Relaxed structures: TiCo2Al

One point defect at a time was put into TiCo2Al: Al vacancy; Al-on-Ti antisite; Co-on-Ti antisite. The perfect cell has 32 atoms. Its lattice was held, and the atoms relaxed.

A neutral Al vacancy in TiCo2Al (P4/mmm), 32-atom cell, relaxed in PBEsol (VASP):
{"group": "I4/mmm", "cell": {"a": 8.269, "c": 11.204}, "sites": [["Al", "2b", 0, 0, 0.5], ["Al", "4c", 0, 0.5, 0], ["Al", "8h", 0.2471, 0.2471, 0], ["Co", "16n", 0, 0.2473, 0.3743], ["Co", "16n", 0, 0.2534, 0.126], ["Ti", "4d", 0, 0.5, 0.25], ["Ti", "4e", 0, 0, 0.2395], ["Ti", "8f", 0.25, 0.25, 0.25]]}

A neutral Al-on-Ti antisite in TiCo2Al (P4/mmm), 32-atom cell, relaxed in PBEsol (VASP):
{"group": "I4/mmm", "cell": {"a": 8.269, "c": 11.204}, "sites": [["Al", "2a", 0, 0, 0], ["Al", "4d", 0, 0.5, 0.25], ["Al", "4e", 0, 0, 0.2491], ["Al", "8f", 0.25, 0.25, 0.25], ["Co", "16n", 0, 0.2502, 0.3764], ["Co", "16n", 0, 0.2516, 0.1252], ["Ti", "2b", 0, 0, 0.5], ["Ti", "4c", 0, 0.5, 0], ["Ti", "8h", 0.2463, 0.2463, 0]]}

A neutral Co-on-Ti antisite in TiCo2Al (P4/mmm), 32-atom cell, spin-polarized, relaxed in PBEsol (VASP):
{"group": "I4/mmm", "cell": {"a": 8.269, "c": 11.204}, "sites": [["Al", "4d", 0, 0.5, 0.25], ["Al", "4e", 0, 0, 0.2423], ["Al", "8f", 0.25, 0.25, 0.25], ["Co", "2a", 0, 0, 0], ["Co", "16n", 0, 0.2493, 0.3759], ["Co", "16n", 0, 0.2543, 0.1259], ["Ti", "2b", 0, 0, 0.5], ["Ti", "4c", 0, 0.5, 0], ["Ti", "8h", 0.2413, 0.2413, 0]]}
